Crystal record: Hf3Zr3Si2O16 (F222)

This crystal was modelled from Zr3TiO8 (P-42m; itself made from ZrO2 by substitution) by replacing Ti by Si, then replacing 50% of the Zr by Hf in an ordered pattern.

Method
Structure relaxed by r2SCAN in the program VASP. Also run on that structure: the hybrid HSE06@PBE (GPAW). Relaxed separately: PBEsol (VASP).

Computing times, on virtual CPUs of a shared server
Method | k-points | One run
r2SCAN (VASP) | 4×4×4 | not given
r2SCAN (GPAW) | 4×4×4 | 35 min on 8 CPUs
PBEsol (VASP) | 4×4×4 | not given
LAK (VASP) | 4×4×4 | not given
HSE06@PBE (GPAW) | 2×2×2 | 4.2 min on 6 CPUs
One run is the wall time to compute the 24-atom cell from scratch, at fixed geometry with those k-points, plus any analysis of its bands, orbitals and charges, which differs between methods.

Properties
Property | r2SCAN | HSE06@PBE | PBEsol
Band gap (eV) | 4.33 | 5.88 | 3.85
Formation energy (eV/atom) | −3.621 | n/a | −3.413
Volume per atom (Å³) | 10.45 | n/a | 10.35
Harmonic-mean electron mass (m_e) | 2.309 | n/a | 1.977

In r2SCAN the gap is nearly direct in this ordered cell; the valence edge is mainly O p; the conduction edge is mainly Zr d.

Stability
At 0 K, the machine-learned potential MACE-MPA-0+D3(BJ) finds no imaginary vibration at the zone centre.

Structure
{"space_group": "F222 (No. 22)", "abc_angstrom": [9.991, 10.011, 10.03], "angles": [90, 90, 90], "sites": [["O", "16k", 0.0995, 0.1525, 0.5973], ["O", "16k", 0.0982, 0.1519, 0.0961], ["O", "16k", 0.1539, 0.0975, 0.3462], ["O", "16k", 0.153, 0.0954, 0.8467], ["Si", "8i", 0.25, 0.0003, 0.25], ["Zr", "8j", 0.0002, 0.25, 0.25], ["Hf", "8h", 0.25, 0.25, 0.0006], ["Zr", "4b", 0, 0, 0.5], ["Hf", "4a", 0, 0, 0]]}

Hf has 8 O at 2.04 to 2.39 Å; Zr has 8 O at 2.07 to 2.39 Å; Si has 4 O at 1.67 Å.